Crystal record: WCrO4 (P-421m)

The starting structure is that of CrO2 (P4_2/mnm), with 1/2 of the Cr replaced by W in one ordered arrangement.

Method
The geometry is from PBEsol (Quantum ESPRESSO, 50 Ry cutoff) under symmetry constraints. Single-point runs followed with r2SCAN (VASP). Values from the machine-learned potential PET-OMat-S follow a separate relaxation.

Computing times, on virtual CPUs of a shared server
Method | k-points | One run
PBEsol (Quantum ESPRESSO) | 6×6×5 | 2.3 min on 8 CPUs
r2SCAN (VASP) | 6×6×5 | not given
PET-OMat-S | n/a | under 1 s on 1 CPU
One run is the wall time to compute the 12-atom cell from scratch, at fixed geometry with those k-points, plus any analysis of its bands, orbitals and charges, which differs between methods.

Spin-orbit coupling is left out of the properties listed below, though the crystal holds W. Bulk WCrO4 was computed with one antiparallel order, which can lower its symmetry. At its relaxed geometry under PBEsol, the parallel order ends about 150 meV per magnetic atom higher, and no other order was tried.

Properties
Property | Method and value
Band gap (eV) | PBEsol gives 0.04, r2SCAN gives 0.42
Formation energy (eV/atom) | PBEsol gives −2.079
Volume per atom (Å³) | PBEsol gives 10.14, PET-OMat-S gives 11.29
Bulk modulus (GPa) | PET-OMat-S gives 206

Stability
At 0 K, PET-OMat-S finds no imaginary vibration in a supercell of 48 atoms.

Structure
data_WCrO4
_symmetry_space_group_name_H-M 'P-421m'
_symmetry_Int_Tables_number 113
_cell_length_a 4.688
_cell_length_b 4.688
_cell_length_c 5.537
_cell_angle_alpha 90
_cell_angle_beta 90
_cell_angle_gamma 90
loop_
_atom_site_label
_atom_site_fract_x
_atom_site_fract_y
_atom_site_fract_z
O1 0.2168 0.2832 0.1189
O2 0.2038 0.2962 0.6234
Cr1 0.5 0 0.1029
W1 0 0.5 0.3481